Relaxed structures from a DFT study of Ni on Ta's site in Ta3N5 (Cmcm)

They can include metastable forms and reference structures, such as a clean host or a free molecule. Learned potentials proposed many of the starting structures, and made any amorphous part.

A periodic cell (N50NiTa29, charge -3, atomic moments summing to 1.9 μB), relaxed in r2SCAN:
80
Lattice="0 -10.2616 0 0 0 10.2984 -9.6807 -5.1308 0" pbc="T T T"
Ta -3.86 -11.632 0.613
Ta -9.676 -6.458 0.624
Ta -5.809 -6.501 0.618
N -9.679 -12.16 0.686
N -5.784 -12.246 0.737
Ta -7.776 -11.67 0.683
N -3.897 -7.119 0.726
Ta -1.894 -6.544 0.687
N -7.744 -7.103 0.754
N -1.932 -1.962 0.76
N -9.675 -14.907 1.204
N -7.741 -9.777 1.229
N -3.878 -9.783 1.223
N -5.806 -4.651 1.222
N -1.946 -4.646 1.227
Ni -9.668 -13.464 2.59
N -7.681 -12.634 2.57
Ta -7.76 -8.238 2.571
Ta -3.876 -8.229 2.571
N -5.817 -7.533 2.572
N -2.018 -7.489 2.57
Ta -5.822 -3.096 2.57
Ta -1.942 -3.109 2.569
N -3.862 -2.414 2.571
N 0.001 -2.439 2.573
N -9.675 -14.913 3.948
N -7.729 -9.776 3.918
N -3.878 -9.782 3.922
N -5.803 -4.65 3.923
N -1.947 -4.644 3.92
N -5.786 -12.247 4.403
N -7.745 -7.103 4.387
N -3.898 -7.119 4.414
N 0.001 -7.035 4.439
N -1.934 -1.964 4.383
Ta -7.777 -11.669 4.469
Ta -3.863 -11.63 4.532
Ta -9.679 -6.464 4.529
Ta -5.811 -6.499 4.529
Ta -1.897 -6.541 4.462
Ta 0 -8.893 5.699
Ta -7.752 -8.92 5.756
Ta -3.873 -8.882 5.762
Ta -5.808 -3.754 5.761
Ta -1.93 -3.794 5.757
N -7.735 -13.42 5.898
N -9.679 -8.312 5.916
N -5.815 -8.302 5.922
N -1.939 -8.288 5.899
N -3.861 -3.169 5.917
N -7.726 -10.748 6.371
N -3.866 -10.745 6.374
N -5.813 -5.613 6.375
N -1.959 -5.618 6.372
N -0.002 -0.476 6.389
N -5.802 -12.97 7.721
N -9.676 -12.909 7.721
Ta -7.748 -12.268 7.724
Ta -3.848 -12.285 7.724
N -7.743 -7.819 7.723
N -3.872 -7.841 7.722
Ta -5.806 -7.156 7.725
Ta -9.669 -7.144 7.727
Ta -1.905 -7.137 7.723
N -1.933 -2.687 7.721
N -7.708 -10.749 9.069
N -3.863 -10.744 9.067
N -9.678 -5.608 9.06
N -5.81 -5.613 9.067
N -1.962 -5.617 9.067
N -7.736 -13.421 9.545
N -5.816 -8.303 9.525
N -1.94 -8.29 9.545
N -3.861 -3.171 9.528
N 0 -3.186 9.527
Ta -7.755 -8.922 9.685
Ta -3.877 -8.881 9.679
Ta -0.003 -8.889 9.749
Ta -5.811 -3.753 9.68
Ta -1.933 -3.796 9.684

A periodic cell (N50NiTa29, charge -1), relaxed in r2SCAN:
80
Lattice="0 -10.2616 0 0 0 10.2984 -9.6807 -5.1308 0" pbc="T T T"
Ta -3.864 -11.64 0.616
Ta -5.81 -6.505 0.622
Ta -7.751 -11.66 0.672
Ta -1.924 -6.534 0.68
Ta -0.001 -1.307 0.655
N -5.809 -12.233 0.765
N -7.747 -7.093 0.762
N -3.875 -7.104 0.766
N -1.935 -1.953 0.764
N 0 -7.129 0.907
N -7.737 -9.778 1.23
N -3.884 -9.789 1.22
N -0.001 -9.731 1.248
N -5.805 -4.654 1.219
N -1.947 -4.646 1.228
N -7.743 -12.731 2.576
Ta -3.874 -8.276 2.573
Ni -0.015 -8.305 2.571
Ta -7.756 -8.235 2.571
N -5.809 -7.568 2.573
N -1.941 -7.6 2.571
Ta -5.831 -3.139 2.573
Ta -1.953 -3.107 2.574
N -3.874 -2.431 2.572
N -0.005 -2.425 2.572
N -7.72 -9.777 3.919
N -3.884 -9.789 3.929
N 0 -9.729 3.898
N -5.8 -4.654 3.929
N -1.961 -4.644 3.918
N -0.007 -7.118 4.247
N -5.806 -12.236 4.378
N -7.748 -7.092 4.38
N -3.88 -7.108 4.378
N -1.935 -1.956 4.38
Ta -7.755 -11.66 4.47
Ta -3.869 -11.639 4.532
Ta -5.815 -6.504 4.53
Ta -1.93 -6.528 4.473
Ta -0.003 -1.305 4.496
Ta -9.68 -14.007 5.72
Ta -7.755 -8.905 5.749
Ta -3.867 -8.887 5.769
Ta -5.81 -3.757 5.769
Ta -1.92 -3.775 5.752
N -7.742 -13.403 5.891
N -9.675 -8.275 5.909
N -5.807 -8.298 5.913
N -1.932 -8.271 5.894
N -3.863 -3.169 5.911
N -7.797 -10.751 6.355
N -3.861 -10.743 6.376
N -5.815 -5.613 6.375
N -1.883 -5.621 6.353
N -0.001 -0.46 6.353
N -9.672 -12.956 7.719
N -5.808 -12.954 7.722
Ta -7.752 -12.264 7.72
Ta -3.846 -12.28 7.723
N -7.741 -7.818 7.725
N -3.858 -7.825 7.724
Ta -5.801 -7.152 7.726
Ta -9.664 -7.133 7.723
Ta -1.899 -7.136 7.724
N -1.922 -2.686 7.722
N -7.79 -10.753 9.089
N -3.855 -10.742 9.068
N -9.677 -5.592 9.091
N -5.815 -5.612 9.071
N -1.884 -5.621 9.086
N -9.677 -8.278 9.541
N -5.807 -8.301 9.537
N -3.865 -3.171 9.537
N -7.744 -13.405 9.552
N -1.93 -8.267 9.554
Ta -9.68 -14.01 9.723
Ta -7.759 -8.903 9.694
Ta -3.869 -8.886 9.676
Ta -5.815 -3.754 9.672
Ta -1.922 -3.778 9.691

A periodic cell (N50NiTa29, charge -1, atomic moments summing to 1.7 μB), relaxed in r2SCAN:
80
Lattice="0 -10.2616 0 0 0 10.2984 -9.6807 -5.1308 0" pbc="T T T"
Ta -3.861 -11.628 0.616
Ta -9.677 -6.462 0.629
Ta -5.813 -6.498 0.617
N -5.797 -12.231 0.747
Ta -7.756 -11.669 0.675
N -3.886 -7.101 0.747
Ta -1.918 -6.542 0.677
N -7.749 -7.093 0.76
N -1.932 -1.96 0.762
N 0 -7.152 0.853
N -7.747 -9.78 1.224
N -3.877 -9.779 1.222
N -1.943 -4.651 1.225
N -5.809 -4.648 1.22
N -9.662 -14.889 1.255
N -7.692 -12.639 2.57
Ni -0.002 -8.424 2.564
Ta -7.76 -8.247 2.57
Ta -3.887 -8.246 2.577
N -5.82 -7.549 2.572
N -2.002 -7.502 2.57
Ta -5.816 -3.117 2.572
Ta -1.946 -3.115 2.572
N -3.872 -2.415 2.573
N -0.006 -2.446 2.57
N -7.733 -9.776 3.922
N -3.875 -9.778 3.929
N -0.002 -9.761 3.887
N -5.797 -4.645 3.93
N -1.937 -4.645 3.921
N -0.004 -7.146 4.29
N -5.803 -12.23 4.396
N -7.749 -7.092 4.379
N -3.887 -7.102 4.399
N -1.937 -1.958 4.378
Ta -7.762 -11.664 4.472
Ta -3.867 -11.63 4.53
Ta -5.819 -6.496 4.528
Ta -1.922 -6.536 4.468
Ta -0.003 -1.341 4.513
Ta -9.679 -14.002 5.704
Ta -7.752 -8.91 5.758
Ta -3.87 -8.886 5.773
Ta -5.806 -3.755 5.771
Ta -1.925 -3.782 5.759
N -7.741 -13.407 5.894
N -9.675 -8.282 5.905
N -5.811 -8.295 5.917
N -1.931 -8.275 5.897
N -3.86 -3.167 5.914
N -9.677 -5.595 6.349
N -7.788 -10.75 6.364
N -3.868 -10.741 6.377
N -5.821 -5.609 6.376
N -1.906 -5.62 6.364
N -9.674 -12.957 7.725
N -5.804 -12.952 7.723
Ta -7.748 -12.266 7.721
Ta -3.846 -12.282 7.725
N -7.745 -7.816 7.723
N -3.861 -7.824 7.726
Ta -9.667 -7.127 7.721
Ta -5.803 -7.148 7.727
Ta -1.903 -7.132 7.724
N -1.918 -2.684 7.718
N -7.778 -10.751 9.075
N -3.854 -10.741 9.067
N -5.812 -5.609 9.068
N -1.887 -5.619 9.078
N -0.004 -0.464 9.088
N -9.676 -8.282 9.538
N -5.813 -8.3 9.532
N -3.857 -3.171 9.531
N -7.738 -13.409 9.552
N -1.932 -8.279 9.557
Ta -9.679 -13.996 9.721
Ta -7.756 -8.911 9.683
Ta -3.873 -8.883 9.677
Ta -5.805 -3.752 9.677
Ta -1.922 -3.782 9.693

A periodic cell (N50NiTa29, charge -2, atomic moments summing to 1 μB), relaxed in r2SCAN:
80
Lattice="0 -10.2616 0 0 0 10.2984 -9.6807 -5.1308 0" pbc="T T T"
Ta -3.857 -11.626 0.613
Ta -9.677 -6.45 0.637
Ta -5.814 -6.496 0.616
N -5.787 -12.235 0.735
Ta -7.756 -11.674 0.688
N -3.895 -7.108 0.724
Ta -1.917 -6.547 0.693
N -9.68 -12.257 0.837
N -7.749 -7.1 0.757
N -1.929 -1.959 0.762
N -7.743 -9.782 1.227
N -3.88 -9.778 1.219
N -5.804 -4.647 1.218
N -1.941 -4.649 1.225
N -9.672 -14.887 1.258
Ni -9.669 -13.521 2.587
N -7.65 -12.648 2.571
Ta -7.759 -8.24 2.57
Ta -3.892 -8.238 2.572
N -5.823 -7.527 2.572
N -2.049 -7.497 2.57
Ta -5.805 -3.108 2.571
Ta -1.942 -3.11 2.57
N -3.858 -2.407 2.571
N 0 -2.446 2.573
N -9.671 -14.895 3.899
N -7.724 -9.781 3.917
N -3.878 -9.778 3.928
N -5.8 -4.648 3.929
N -1.946 -4.649 3.918
N 0 -7.14 4.284
N -5.789 -12.236 4.408
N -7.749 -7.102 4.385
N -3.895 -7.109 4.419
N -1.931 -1.962 4.381
Ta -7.754 -11.673 4.457
Ta -3.859 -11.626 4.534
Ta -5.817 -6.496 4.532
Ta -1.921 -6.546 4.452
Ta 0 -1.328 4.518
Ta -9.679 -13.996 5.695
Ta -7.759 -8.917 5.752
Ta -3.875 -8.881 5.768
Ta -5.805 -3.754 5.768
Ta -1.922 -3.791 5.753
N -7.74 -13.41 5.892
N -9.678 -8.288 5.913
N -5.819 -8.306 5.923
N -1.933 -8.277 5.891
N -3.857 -3.175 5.919
N -7.792 -10.757 6.358
N -3.859 -10.742 6.377
N -5.823 -5.611 6.377
N -1.896 -5.625 6.361
N -0.003 -0.46 6.356
N -9.676 -12.95 7.723
N -5.808 -12.954 7.721
Ta -7.753 -12.267 7.723
Ta -3.844 -12.283 7.724
N -7.752 -7.815 7.723
N -3.865 -7.826 7.722
Ta -5.811 -7.154 7.725
Ta -9.67 -7.123 7.726
Ta -1.901 -7.137 7.723
N -1.923 -2.681 7.722
N -7.766 -10.755 9.079
N -3.855 -10.741 9.065
N -9.679 -5.591 9.094
N -5.818 -5.61 9.065
N -1.908 -5.622 9.077
N -5.819 -8.305 9.524
N -3.859 -3.174 9.528
N 0.001 -3.161 9.532
N -7.741 -13.411 9.552
N -1.935 -8.277 9.553
Ta -7.762 -8.915 9.687
Ta -3.878 -8.88 9.675
Ta -5.809 -3.751 9.675
Ta -1.925 -3.789 9.686
Ta -0.001 -8.86 9.754

A periodic cell (N50NiTa29, charge -2, atomic moments summing to 2.7 μB), relaxed in r2SCAN:
80
Lattice="0 -10.2616 0 0 0 10.2984 -9.6807 -5.1308 0" pbc="T T T"
Ta -3.867 -11.633 0.618
Ta -9.678 -6.47 0.624
Ta -5.807 -6.503 0.62
Ta -7.773 -11.662 0.668
N 0.001 -7.054 0.699
Ta -1.899 -6.534 0.669
N -5.8 -12.243 0.754
N -7.745 -7.09 0.759
N -3.882 -7.112 0.752
N -1.936 -1.957 0.762
N -9.669 -14.899 1.211
N -7.745 -9.775 1.226
N -3.873 -9.783 1.227
N -5.814 -4.652 1.225
N -1.943 -4.645 1.226
N -7.742 -12.64 2.57
Ni -0.015 -8.376 2.57
Ta -7.761 -8.241 2.573
Ta -3.865 -8.236 2.574
N -5.812 -7.56 2.572
N -1.95 -7.509 2.571
Ta -5.84 -3.106 2.572
Ta -1.948 -3.11 2.572
N -3.879 -2.427 2.572
N -0.005 -2.436 2.572
N -7.739 -9.773 3.92
N -3.869 -9.782 3.921
N -0.003 -9.772 3.937
N -5.808 -4.651 3.922
N -1.938 -4.642 3.921
N -5.804 -12.241 4.387
N -7.745 -7.09 4.381
N -3.884 -7.112 4.39
N -0.002 -7.055 4.433
N -1.939 -1.956 4.38
Ta -7.779 -11.659 4.482
Ta -3.872 -11.634 4.529
Ta -5.81 -6.501 4.527
Ta -1.902 -6.53 4.478
Ta -0.001 -1.345 4.525
Ta -9.679 -14.022 5.717
Ta -7.745 -8.911 5.758
Ta -3.868 -8.889 5.762
Ta -5.808 -3.758 5.762
Ta -1.931 -3.782 5.759
N -7.736 -13.417 5.903
N -9.676 -8.301 5.909
N -5.807 -8.294 5.913
N -1.935 -8.288 5.905
N -3.864 -3.164 5.91
N -7.732 -10.744 6.371
N -3.875 -10.744 6.374
N -9.676 -5.606 6.381
N -5.808 -5.613 6.373
N -1.953 -5.613 6.372
N -5.798 -12.969 7.721
N -9.673 -12.917 7.724
Ta -7.738 -12.268 7.723
Ta -3.85 -12.284 7.724
N -7.737 -7.82 7.723
N -3.866 -7.84 7.724
Ta -5.798 -7.153 7.725
Ta -9.666 -7.146 7.724
Ta -1.91 -7.135 7.723
N -1.927 -2.687 7.719
N -7.727 -10.744 9.068
N -3.866 -10.745 9.068
N -5.801 -5.615 9.069
N -1.941 -5.614 9.069
N -0.002 -0.477 9.064
N -7.734 -13.42 9.543
N -9.678 -8.303 9.535
N -5.809 -8.298 9.534
N -1.937 -8.291 9.546
N -3.862 -3.167 9.534
Ta -7.749 -8.912 9.684
Ta -3.872 -8.888 9.682
Ta 0 -8.885 9.717
Ta -5.808 -3.757 9.681
Ta -1.932 -3.785 9.688

A periodic cell (N50NiTa29, charge -4, atomic moments summing to 1 μB), relaxed in r2SCAN:
80
Lattice="0 -10.2616 0 0 0 10.2984 -9.6807 -5.1308 0" pbc="T T T"
N -9.68 -12.141 0.625
Ta -3.857 -11.625 0.601
Ta -9.675 -6.462 0.608
Ta -5.814 -6.495 0.609
N -5.774 -12.245 0.721
Ta -7.781 -11.675 0.68
N -7.744 -7.104 0.748
N -3.906 -7.119 0.707
Ta -1.889 -6.548 0.686
N -1.93 -1.962 0.755
N -9.66 -14.911 1.206
N -7.746 -9.778 1.224
N -3.876 -9.777 1.219
N -5.814 -4.646 1.219
N -1.948 -4.646 1.223
Ni -9.607 -13.6 2.612
Ta -5.809 -13.337 2.563
N -7.652 -12.579 2.562
Ta -7.767 -8.238 2.567
Ta -3.882 -8.207 2.564
N -9.679 -7.584 2.571
N -5.822 -7.524 2.567
N -2.05 -7.429 2.561
Ta -1.936 -3.109 2.565
N -3.854 -2.405 2.566
N -9.66 -14.941 3.945
N -7.737 -9.78 3.911
N -3.865 -9.78 3.913
N -5.806 -4.648 3.913
N -1.941 -4.649 3.914
N -5.776 -12.244 4.408
N -7.742 -7.109 4.388
N -3.905 -7.123 4.421
Ta -1.891 -6.55 4.446
N -1.934 -1.972 4.384
Ta -7.782 -11.679 4.451
Ta -3.859 -11.626 4.534
N 0 -7.036 4.465
Ta -5.815 -6.496 4.529
Ta -9.678 -6.482 4.553
Ta 0 -8.909 5.681
Ta -5.81 -3.757 5.747
Ta -7.749 -8.932 5.751
Ta -3.872 -8.885 5.752
Ta -1.933 -3.804 5.754
N -7.736 -13.428 5.888
N -9.678 -8.336 5.914
N -5.815 -8.309 5.918
N -1.938 -8.299 5.893
N -3.862 -3.176 5.913
N -7.706 -10.753 6.369
N -3.869 -10.746 6.374
N -5.808 -5.615 6.373
N -1.981 -5.623 6.37
N -0.004 -0.486 6.407
N -5.801 -12.977 7.714
N -9.675 -12.891 7.717
Ta -7.748 -12.271 7.715
Ta -3.849 -12.293 7.718
N -3.872 -7.85 7.716
N -7.741 -7.822 7.718
Ta -9.667 -7.153 7.725
Ta -5.804 -7.161 7.719
Ta -1.901 -7.141 7.717
N -1.934 -2.69 7.717
N -7.688 -10.749 9.057
N -3.864 -10.744 9.056
N -9.678 -5.614 9.053
N -5.8 -5.613 9.059
N -1.978 -5.617 9.056
N -7.734 -13.425 9.541
N -5.818 -8.305 9.518
N -1.942 -8.295 9.542
N -3.859 -3.172 9.522
N 0.001 -3.203 9.525
Ta -7.753 -8.929 9.679
Ta -3.877 -8.88 9.676
Ta -5.811 -3.751 9.678
Ta -1.934 -3.802 9.678
Ta -0.002 -8.891 9.756

A periodic cell (N50NiTa29, charge -5), relaxed in r2SCAN:
80
Lattice="0 -10.2616 0 0 0 10.2984 -9.6807 -5.1308 0" pbc="T T T"
N -9.65 -12.084 0.526
Ta -3.851 -11.632 0.597
Ta -9.677 -6.488 0.564
Ta -5.792 -6.506 0.619
Ta -1.857 -6.545 0.643
N -5.752 -12.269 0.703
Ta -7.773 -11.677 0.702
N -3.88 -7.138 0.706
N -1.928 -1.983 0.732
N -7.729 -7.082 0.755
N -7.737 -9.767 1.225
N -3.873 -9.79 1.214
N -0.136 -9.82 1.208
N -5.797 -4.652 1.225
N -1.925 -4.641 1.221
N -7.589 -12.5 2.567
Ni -0.977 -8.844 2.559
Ta -7.755 -8.224 2.569
Ta -3.822 -8.206 2.568
N -9.676 -7.56 2.573
N -5.796 -7.547 2.566
N -2.024 -7.306 2.568
Ta -5.79 -3.069 2.565
Ta -1.915 -3.114 2.565
N -3.845 -2.41 2.565
N -7.733 -9.766 3.913
N -3.868 -9.79 3.922
N -0.142 -9.816 3.923
N -5.794 -4.653 3.911
N -1.916 -4.64 3.916
N -5.754 -12.269 4.428
Ta -7.777 -11.678 4.431
N -7.727 -7.083 4.377
N -3.881 -7.138 4.425
N -1.932 -1.978 4.4
Ta -3.854 -11.633 4.543
Ta -5.792 -6.506 4.517
Ta -1.855 -6.54 4.486
N -9.652 -12.085 4.599
Ta -9.68 -6.491 4.558
Ta -0.003 -8.901 5.628
Ta -7.732 -8.942 5.759
Ta -3.874 -8.89 5.759
Ta -5.803 -3.758 5.753
Ta -1.921 -3.8 5.758
N -7.722 -13.438 5.883
N -9.663 -8.343 5.909
N -5.806 -8.301 5.906
N -1.935 -8.32 5.921
N -3.848 -3.184 5.927
N -3.871 -10.754 6.378
N -7.636 -10.746 6.384
N -9.596 -5.606 6.401
N -5.787 -5.623 6.368
N -2.012 -5.615 6.385
N -5.791 -13 7.718
N -9.662 -12.85 7.717
Ta -7.738 -12.273 7.716
N -3.877 -7.863 7.718
N -7.719 -7.831 7.715
Ta -5.791 -7.158 7.717
Ta -1.882 -7.153 7.718
Ta -9.635 -7.13 7.712
N -1.91 -2.666 7.715
Ta -3.836 -2.045 7.718
N -9.596 -5.607 9.03
N -1.994 -5.612 9.044
N -3.866 -10.756 9.054
N -7.629 -10.747 9.052
N -5.785 -5.623 9.065
N -9.662 -8.346 9.521
N -5.809 -8.301 9.529
N -1.939 -8.32 9.517
N -3.847 -3.187 9.508
N -7.723 -13.437 9.552
Ta -7.737 -8.941 9.678
Ta -3.88 -8.892 9.671
Ta -5.805 -3.757 9.676
Ta -1.922 -3.799 9.679
Ta -0.006 -8.893 9.803

A periodic cell (N50NiTa29, charge -3, atomic moments summing to 1.9 μB), relaxed in r2SCAN:
80
Lattice="0 -10.2616 0 0 0 10.2984 -9.6807 -5.1308 0" pbc="T T T"
Ta -7.745 -11.631 0.607
Ta -3.862 -11.637 0.617
Ta -9.677 -6.49 0.628
Ta -5.808 -6.509 0.621
Ta -1.922 -6.503 0.607
N -9.68 -12.215 0.734
N -5.801 -12.235 0.759
N -7.745 -7.095 0.763
N -3.877 -7.105 0.757
N -1.937 -1.966 0.762
N -7.747 -9.785 1.231
N -3.886 -9.784 1.226
N -0.001 -9.77 1.205
N -5.798 -4.653 1.225
N -1.938 -4.655 1.229
N -7.731 -12.694 2.567
Ta -7.777 -8.254 2.587
Ta -0.012 -8.256 2.615
Ta -3.889 -8.243 2.574
N -5.818 -7.564 2.57
N -1.952 -7.569 2.567
Ta -5.814 -3.11 2.582
Ta -1.926 -3.123 2.588
N -0.003 -2.475 2.55
N -3.864 -2.428 2.572
N -0.001 -9.767 3.842
N -7.716 -9.782 3.934
N -3.871 -9.783 3.918
N -5.807 -4.65 3.917
N -1.966 -4.652 3.931
N -0.001 -7.001 4.318
N -5.794 -12.238 4.379
N -7.757 -7.078 4.383
N -3.888 -7.103 4.375
N -1.923 -1.954 4.388
Ta -3.853 -11.631 4.537
Ta -5.822 -6.496 4.54
Ta -7.766 -11.678 4.556
Ta -1.915 -6.547 4.559
Ta -9.676 -6.375 4.598
Ni -0.002 -8.901 5.734
Ta -1.926 -3.774 5.749
Ta -7.75 -8.907 5.751
Ta -3.839 -8.876 5.763
Ta -5.841 -3.744 5.772
N -7.728 -13.396 5.901
N -9.676 -8.362 5.922
N -5.807 -8.282 5.908
N -1.953 -8.264 5.904
N -3.865 -3.154 5.908
N -7.72 -10.744 6.389
N -3.854 -10.743 6.375
N -9.674 -5.649 6.403
N -5.82 -5.613 6.376
N -1.949 -5.613 6.388
N -5.79 -12.98 7.726
Ta -7.764 -12.317 7.679
Ta -3.854 -12.288 7.71
N -3.887 -7.853 7.736
N -7.737 -7.839 7.738
Ta -5.807 -7.159 7.715
Ta -1.895 -7.189 7.681
Ta -9.672 -7.108 7.673
N -1.934 -2.699 7.732
N -9.676 -12.879 7.82
N -7.723 -10.749 9.073
N -3.878 -10.747 9.071
N -9.676 -5.618 9.086
N -5.798 -5.616 9.072
N -1.954 -5.619 9.072
N -7.725 -13.436 9.543
N -5.816 -8.29 9.548
N -1.951 -8.308 9.542
N -3.863 -3.159 9.543
Ta -0.003 -8.884 9.649
N 0 -3.178 9.56
Ta -7.766 -8.9 9.668
Ta -3.884 -8.892 9.672
Ta -5.805 -3.762 9.677
Ta -1.925 -3.773 9.668

A periodic cell (N50NiTa29, charge -1), relaxed in r2SCAN:
80
Lattice="0 -10.2616 0 0 0 10.2984 -9.6807 -5.1308 0" pbc="T T T"
Ta -7.746 -11.62 0.602
Ta -3.868 -11.633 0.608
Ta -9.678 -6.501 0.648
Ta -5.806 -6.504 0.609
Ta -1.926 -6.493 0.6
N -0.001 -7.093 0.746
N -5.811 -12.234 0.756
N -7.743 -7.096 0.763
N -3.871 -7.103 0.754
N -1.942 -1.965 0.764
N -7.75 -9.775 1.217
N -3.867 -9.782 1.219
N -5.819 -4.65 1.22
N -1.93 -4.643 1.215
N -0.005 -9.776 1.282
N -7.758 -12.664 2.582
Ta -7.769 -8.252 2.577
Ta -3.878 -8.243 2.567
Ta -0.014 -8.244 2.606
N -5.809 -7.582 2.572
N -1.935 -7.531 2.58
Ta -5.831 -3.111 2.575
Ta -1.936 -3.119 2.578
N -3.881 -2.451 2.577
N -0.005 -2.439 2.564
N -7.796 -9.795 3.93
N -3.861 -9.794 3.91
N -5.824 -4.659 3.913
N -1.889 -4.663 3.928
N -0.011 -9.699 3.993
N -5.812 -12.244 4.396
N -7.75 -7.093 4.379
N -3.875 -7.116 4.392
N -1.927 -1.963 4.383
Ta -3.858 -11.647 4.523
N -0.005 -7.186 4.49
Ta -5.816 -6.507 4.527
Ta -7.745 -11.669 4.556
Ta -1.94 -6.534 4.554
Ta -9.675 -6.435 4.609
Ni -0.007 -8.79 5.734
Ta -7.746 -8.9 5.759
Ta -3.843 -8.912 5.756
Ta -5.844 -3.774 5.771
Ta -1.928 -3.765 5.76
N -7.771 -13.456 5.895
N -9.673 -8.261 5.908
N -5.806 -8.312 5.904
N -1.91 -8.318 5.904
N -3.864 -3.183 5.899
N -7.719 -10.75 6.384
N -3.868 -10.761 6.365
N -5.8 -5.628 6.366
N -1.954 -5.618 6.382
N -9.666 -5.539 6.369
N -9.673 -12.985 7.714
N -5.806 -12.982 7.702
Ta -7.754 -12.317 7.681
Ta -3.852 -12.295 7.707
N -3.865 -7.856 7.71
N -7.742 -7.812 7.725
Ta -5.798 -7.163 7.711
Ta -1.9 -7.188 7.682
Ta -9.667 -7.043 7.691
N -1.919 -2.666 7.715
N -3.873 -10.752 9.066
N -7.767 -10.746 9.061
N -9.675 -5.592 9.111
N -5.799 -5.62 9.066
N -1.912 -5.615 9.06
N -7.74 -13.424 9.534
N -9.679 -8.264 9.529
N -5.807 -8.3 9.533
N -1.933 -8.292 9.534
N -3.867 -3.171 9.526
Ta -7.761 -8.892 9.654
Ta -3.872 -8.895 9.665
Ta 0.001 -8.875 9.688
Ta -5.811 -3.764 9.672
Ta -1.922 -3.764 9.66

A periodic cell (N50NiTa29, charge -1, atomic moments summing to 1.7 μB), relaxed in r2SCAN:
80
Lattice="0 -10.2616 0 0 0 10.2984 -9.6807 -5.1308 0" pbc="T T T"
Ta -7.733 -11.618 0.607
Ta -3.865 -11.629 0.614
Ta -9.678 -6.488 0.621
Ta -5.809 -6.499 0.612
Ta -1.942 -6.489 0.611
N -0.002 -7.077 0.739
N -5.803 -12.229 0.765
N -7.747 -7.088 0.77
N -3.88 -7.101 0.762
N -1.935 -1.958 0.772
N -7.751 -9.77 1.221
N -3.875 -9.78 1.229
N 0 -9.772 1.25
N -5.808 -4.648 1.227
N -1.936 -4.639 1.219
Ta -0.012 -8.23 2.549
N -7.753 -12.675 2.577
Ta -7.768 -8.258 2.572
Ta -3.881 -8.248 2.574
N -5.808 -7.58 2.58
N -1.94 -7.538 2.575
Ta -5.826 -3.116 2.575
Ta -1.939 -3.125 2.577
N -3.882 -2.45 2.582
N -0.005 -2.455 2.563
N -7.804 -9.803 3.936
N -3.853 -9.788 3.924
N -0.008 -9.786 3.86
N -5.828 -4.657 3.926
N -1.876 -4.673 3.933
N -5.822 -12.241 4.399
N -0.002 -7.23 4.439
N -7.741 -7.1 4.379
N -3.863 -7.112 4.402
N -1.942 -1.971 4.383
Ta -3.868 -11.643 4.528
Ta -5.809 -6.51 4.531
Ta -7.755 -11.682 4.566
Ta -9.675 -6.507 4.58
Ta -1.927 -6.549 4.568
Ni -0.001 -8.929 5.524
Ta -7.737 -8.912 5.76
Ta -3.824 -8.901 5.781
Ta -5.849 -3.765 5.782
Ta -1.932 -3.778 5.759
N -7.79 -13.427 5.94
N -9.673 -8.288 5.898
N -5.795 -8.313 5.905
N -1.885 -8.293 5.94
N -3.874 -3.185 5.902
N -9.671 -5.561 6.311
N -3.859 -10.758 6.372
N -7.715 -10.747 6.394
N -5.815 -5.626 6.371
N -1.964 -5.616 6.391
N -5.797 -12.99 7.716
Ta -7.76 -12.303 7.71
Ta -3.855 -12.29 7.712
N -3.873 -7.864 7.721
N -7.747 -7.8 7.718
Ta -5.802 -7.158 7.712
Ta -1.893 -7.171 7.715
Ta -9.67 -7.035 7.679
N -1.919 -2.662 7.712
N -9.673 -12.832 7.882
N -7.735 -10.733 9.077
N -3.881 -10.749 9.072
N -9.677 -5.579 9.084
N -5.792 -5.617 9.069
N -1.942 -5.603 9.075
N -9.679 -8.252 9.517
N -5.817 -8.286 9.539
N -3.859 -3.157 9.537
N -7.719 -13.423 9.563
N -1.954 -8.296 9.558
Ta -7.762 -8.882 9.658
Ta -3.883 -8.892 9.67
Ta -0.002 -8.845 9.658
Ta -5.803 -3.763 9.674
Ta -1.925 -3.754 9.661
